Relaxed structures: ZrSnS2Te2

A uniaxial stress strained ZrSnS2Te2 along [11-20]. Positive strain is tensile. Indices refer to the conventional cell of the ordered crystal (P3m1). The atoms and the rest of the lattice relaxed, so that the only stress is the imposed one.

ZrSnS2Te2 (P3m1), relaxed in rVV10 (our DFT code):
{"group": "P3m1", "cell": {"a": 3.913, "c": 12.681}, "sites": [["S", "1a", 0, 0, 0.4925], ["S", "1b", "1/3", "2/3", 0.2686], ["Sn", "1c", "2/3", "1/3", 0.1546], ["Te", "1a", 0, 0, 0.0021], ["Te", "1c", "2/3", "1/3", 0.7423], ["Zr", "1b", "1/3", "2/3", 0.5899]]}

ZrSnS2Te2 (P3m1), relaxed in LDA (VASP):
{"group": "P3m1", "cell": {"a": 3.794, "c": 12.264}, "sites": [["S", "1a", 0, 0, 0.4916], ["S", "1b", "1/3", "2/3", 0.2674], ["Sn", "1c", "2/3", "1/3", 0.1518], ["Te", "1a", 0, 0, 0.9979], ["Te", "1c", "2/3", "1/3", 0.7483], ["Zr", "1b", "1/3", "2/3", 0.593]]}

ZrSnS2Te2 (P3m1), relaxed in SCAN+rVV10 (VASP):
{"group": "P3m1", "cell": {"a": 3.851, "c": 12.821}, "sites": [["S", "1a", 0, 0, 0.4955], ["S", "1b", "1/3", "2/3", 0.2618], ["Sn", "1c", "2/3", "1/3", 0.1513], ["Te", "1a", 0, 0, 0.0064], ["Te", "1c", "2/3", "1/3", 0.7419], ["Zr", "1b", "1/3", "2/3", 0.5931]]}

ZrSnS2Te2 (P3m1), relaxed in HSE06+D3(BJ) (our DFT code):
{"group": "P3m1", "cell": {"a": 3.817, "c": 12.012}, "sites": [["S", "1a", 0, 0, 0.4904], ["S", "1b", "1/3", "2/3", 0.2656], ["Sn", "1c", "2/3", "1/3", 0.1495], ["Te", "1a", 0, 0, 0.9995], ["Te", "1c", "2/3", "1/3", 0.7508], ["Zr", "1b", "1/3", "2/3", 0.5942]]}

ZrSnS2Te2 (P3m1), -1.5% uniaxial strain along [11-20], relaxed in rVV10 (our DFT code):
{"group": "Cm", "cell": {"a": 6.809, "b": 3.854, "c": 12.764, "beta": 90.18}, "sites": [["S", "2a", 0.1678, 0.5, 0.7318], ["S", "2a", 0.4963, 0.5, 0.5075], ["Sn", "2a", 0.3348, 0, 0.8454], ["Te", "2a", 0.0056, 0, 0.9982], ["Te", "2a", 0.331, 0, 0.2576], ["Zr", "2a", 0.1646, 0.5, 0.4095]]}

ZrSnS2Te2 (P3m1), -1.5% uniaxial strain along [11-20], relaxed in r2SCAN+D3(BJ) (our DFT code):
{"group": "Cm", "cell": {"a": 6.731, "b": 3.809, "c": 12.729, "beta": 90.15}, "sites": [["S", "2a", 0.1687, 0.5, 0.7372], ["S", "2a", 0.4955, 0.5, 0.506], ["Sn", "2a", 0.3349, 0, 0.8483], ["Te", "2a", 0.0065, 0, 0.9926], ["Te", "2a", 0.3308, 0, 0.2583], ["Zr", "2a", 0.1636, 0.5, 0.4076]]}

ZrSnS2Te2 (P3m1), -1.5% uniaxial strain along [11-20], relaxed in HSE06+D3(BJ) (our DFT code):
{"group": "Cm", "cell": {"a": 6.639, "b": 3.759, "c": 12.081, "beta": 90.09}, "sites": [["S", "2a", 0.1687, 0.5, 0.7348], ["S", "2a", 0.4955, 0.5, 0.5097], ["Sn", "2a", 0.3357, 0, 0.8507], ["Te", "2a", 0.0047, 0, 0.0007], ["Te", "2a", 0.3312, 0, 0.2488], ["Zr", "2a", 0.1641, 0.5, 0.4052]]}

ZrSnS2Te2 (P3m1), -1.5% uniaxial strain along [11-20], relaxed in LDA (CP2K):
{"group": "Cm", "cell": {"a": 6.611, "b": 3.743, "c": 12.389, "beta": 90.17}, "sites": [["S", "2a", 0.1679, 0.5, 0.7304], ["S", "2a", 0.4958, 0.5, 0.511], ["Sn", "2a", 0.3351, 0, 0.8448], ["Te", "2a", 0.0062, 0, 0.9962], ["Te", "2a", 0.3311, 0, 0.2571], ["Zr", "2a", 0.1641, 0.5, 0.4106]]}

ZrSnS2Te2 (P3m1), -0.75% uniaxial strain along [11-20], relaxed in rVV10 (our DFT code):
{"group": "Cm", "cell": {"a": 6.792, "b": 3.884, "c": 12.723, "beta": 90.1}, "sites": [["S", "2a", 0.1672, 0.5, 0.7316], ["S", "2a", 0.4981, 0.5, 0.5075], ["Sn", "2a", 0.3342, 0, 0.8454], ["Te", "2a", 0.0027, 0, 0.998], ["Te", "2a", 0.3321, 0, 0.2576], ["Zr", "2a", 0.1657, 0.5, 0.4098]]}

ZrSnS2Te2 (P3m1), -0.75% uniaxial strain along [11-20], relaxed in r2SCAN+D3(BJ) (our DFT code):
{"group": "Cm", "cell": {"a": 6.714, "b": 3.838, "c": 12.693, "beta": 90.08}, "sites": [["S", "2a", 0.1676, 0.5, 0.7372], ["S", "2a", 0.4977, 0.5, 0.506], ["Sn", "2a", 0.334, 0, 0.8484], ["Te", "2a", 0.0035, 0, 0.9924], ["Te", "2a", 0.3322, 0, 0.2583], ["Zr", "2a", 0.165, 0.5, 0.4078]]}

ZrSnS2Te2 (P3m1), -0.75% uniaxial strain along [11-20], relaxed in HSE06+D3(BJ) (our DFT code):
{"group": "Cm", "cell": {"a": 6.624, "b": 3.788, "c": 12.047, "beta": 90.06}, "sites": [["S", "2a", 0.1676, 0.5, 0.7346], ["S", "2a", 0.4978, 0.5, 0.5097], ["Sn", "2a", 0.3347, 0, 0.8506], ["Te", "2a", 0.0024, 0, 0.0006], ["Te", "2a", 0.3321, 0, 0.2489], ["Zr", "2a", 0.1654, 0.5, 0.4055]]}

ZrSnS2Te2 (P3m1), -0.75% uniaxial strain along [11-20], relaxed in LDA (CP2K):
{"group": "Cm", "cell": {"a": 6.596, "b": 3.772, "c": 12.346, "beta": 90.08}, "sites": [["S", "2a", 0.1673, 0.5, 0.73], ["S", "2a", 0.4979, 0.5, 0.5111], ["Sn", "2a", 0.3342, 0, 0.8447], ["Te", "2a", 0.0031, 0, 0.9961], ["Te", "2a", 0.3322, 0, 0.2572], ["Zr", "2a", 0.1653, 0.5, 0.4109]]}

ZrSnS2Te2 (P3m1), +0.75% uniaxial strain along [11-20], relaxed in rVV10 (our DFT code):
{"group": "Cm", "cell": {"a": 6.762, "b": 3.942, "c": 12.639, "beta": 90.12}, "sites": [["S", "2a", 0.3349, 0, 0.7311], ["S", "2a", 0.4971, 0.5, 0.5075], ["Sn", "2a", 0.1686, 0.5, 0.8453], ["Te", "2a", 0.004, 0, 0.9979], ["Te", "2a", 0.1643, 0.5, 0.2577], ["Zr", "2a", 0.3311, 0, 0.4104]]}

ZrSnS2Te2 (P3m1), +0.75% uniaxial strain along [11-20], relaxed in r2SCAN+D3(BJ) (our DFT code):
{"group": "Cm", "cell": {"a": 6.681, "b": 3.896, "c": 12.624, "beta": 90.09}, "sites": [["S", "2a", 0.3344, 0, 0.7369], ["S", "2a", 0.4977, 0.5, 0.5059], ["Sn", "2a", 0.1677, 0.5, 0.8484], ["Te", "2a", 0.0031, 0, 0.9921], ["Te", "2a", 0.1652, 0.5, 0.2585], ["Zr", "2a", 0.3318, 0, 0.4082]]}

ZrSnS2Te2 (P3m1), +0.75% uniaxial strain along [11-20], relaxed in HSE06+D3(BJ) (our DFT code):
{"group": "Cm", "cell": {"a": 6.595, "b": 3.845, "c": 11.976, "beta": 90.04}, "sites": [["S", "2a", 0.3343, 0, 0.7342], ["S", "2a", 0.4977, 0.5, 0.5096], ["Sn", "2a", 0.1678, 0.5, 0.8504], ["Te", "2a", 0.0025, 0, 0.0004], ["Te", "2a", 0.1658, 0.5, 0.2493], ["Zr", "2a", 0.3318, 0, 0.4061]]}

ZrSnS2Te2 (P3m1), +0.75% uniaxial strain along [11-20], relaxed in LDA (CP2K):
{"group": "Cm", "cell": {"a": 6.569, "b": 3.829, "c": 12.25, "beta": 90.07}, "sites": [["S", "2a", 0.3343, 0, 0.7292], ["S", "2a", 0.4975, 0.5, 0.5114], ["Sn", "2a", 0.1679, 0.5, 0.8444], ["Te", "2a", 0.0035, 0, 0.9959], ["Te", "2a", 0.1653, 0.5, 0.2573], ["Zr", "2a", 0.3316, 0, 0.4117]]}

ZrSnS2Te2 (P3m1), +1.5% uniaxial strain along [11-20], relaxed in rVV10 (our DFT code):
{"group": "Cm", "cell": {"a": 6.747, "b": 3.972, "c": 12.59, "beta": 90.2}, "sites": [["S", "2a", 0.3357, 0, 0.7308], ["S", "2a", 0.4949, 0.5, 0.5076], ["Sn", "2a", 0.1696, 0.5, 0.8452], ["Te", "2a", 0.0072, 0, 0.9979], ["Te", "2a", 0.1628, 0.5, 0.2577], ["Zr", "2a", 0.3298, 0, 0.4108]]}

ZrSnS2Te2 (P3m1), +1.5% uniaxial strain along [11-20], relaxed in LDA (VASP):
{"group": "Cm", "cell": {"a": 6.538, "b": 3.85, "c": 12.174, "beta": 90.17}, "sites": [["S", "2a", 0.3346, 0, 0.7321], ["S", "2a", 0.4952, 0.5, 0.5085], ["Sn", "2a", 0.169, 0.5, 0.8481], ["Te", "2a", 0.0067, 0, 0.0023], ["Te", "2a", 0.164, 0.5, 0.2515], ["Zr", "2a", 0.3306, 0, 0.4075]]}

ZrSnS2Te2 (P3m1), +1.5% uniaxial strain along [11-20], relaxed in r2SCAN+D3(BJ) (our DFT code):
{"group": "Cm", "cell": {"a": 6.664, "b": 3.925, "c": 12.589, "beta": 90.17}, "sites": [["S", "2a", 0.3356, 0, 0.7366], ["S", "2a", 0.4953, 0.5, 0.506], ["Sn", "2a", 0.169, 0.5, 0.8482], ["Te", "2a", 0.0061, 0, 0.992], ["Te", "2a", 0.1637, 0.5, 0.2586], ["Zr", "2a", 0.3302, 0, 0.4086]]}

ZrSnS2Te2 (P3m1), +1.5% uniaxial strain along [11-20], relaxed in SCAN+rVV10 (VASP):
{"group": "Cm", "cell": {"a": 6.65, "b": 3.909, "c": 12.664, "beta": 90.34}, "sites": [["S", "2a", 0.3389, 0, 0.7349], ["S", "2a", 0.4912, 0.5, 0.5072], ["Sn", "2a", 0.1745, 0.5, 0.8464], ["Te", "2a", 0.0124, 0, 0.9916], ["Te", "2a", 0.1579, 0.5, 0.2599], ["Zr", "2a", 0.3251, 0, 0.4099]]}

ZrSnS2Te2 (P3m1), +1.5% uniaxial strain along [11-20], other dimensions held, relaxed in rVV10 (our DFT code):
{"group": "Cm", "cell": {"a": 6.777, "b": 3.972, "c": 12.682, "beta": 90.0}, "sites": [["S", "2a", 0.3351, 0, 0.2682], ["S", "2a", 0.4962, 0.5, 0.4934], ["Sn", "2a", 0.1682, 0.5, 0.1546], ["Te", "2a", 0.0043, 0, 0.0031], ["Te", "2a", 0.165, 0.5, 0.7412], ["Zr", "2a", 0.3312, 0, 0.5894]]}

ZrSnS2Te2 (P3m1), +1.5% uniaxial strain along [11-20], other dimensions held, relaxed in r2SCAN+D3(BJ) (our DFT code):
{"group": "Cm", "cell": {"a": 6.697, "b": 3.925, "c": 12.659, "beta": 90.0}, "sites": [["S", "2a", 0.3356, 0, 0.2626], ["S", "2a", 0.496, 0.5, 0.4949], ["Sn", "2a", 0.1685, 0.5, 0.1517], ["Te", "2a", 0.0041, 0, 0.009], ["Te", "2a", 0.165, 0.5, 0.7404], ["Zr", "2a", 0.3308, 0, 0.5914]]}

ZrSnS2Te2 (P3m1), +1.5% uniaxial strain along [11-20], other dimensions held, relaxed in HSE06+D3(BJ) (our DFT code):
{"group": "Cm", "cell": {"a": 6.61, "b": 3.873, "c": 12.014, "beta": 90.0}, "sites": [["S", "2a", 0.3352, 0, 0.2651], ["S", "2a", 0.4961, 0.5, 0.4914], ["Sn", "2a", 0.1686, 0.5, 0.1496], ["Te", "2a", 0.0036, 0, 0.0008], ["Te", "2a", 0.1654, 0.5, 0.7495], ["Zr", "2a", 0.3311, 0, 0.5937]]}

ZrSnS2Te2 (P3m1), +1.5% uniaxial strain along [11-20], other dimensions held, relaxed in LDA (CP2K):
{"group": "Cm", "cell": {"a": 6.582, "b": 3.857, "c": 12.307, "beta": 90.0}, "sites": [["S", "2a", 0.3347, 0, 0.2705], ["S", "2a", 0.4963, 0.5, 0.4893], ["Sn", "2a", 0.168, 0.5, 0.1559], ["Te", "2a", 0.0045, 0, 0.0057], ["Te", "2a", 0.1654, 0.5, 0.741], ["Zr", "2a", 0.3311, 0, 0.5876]]}
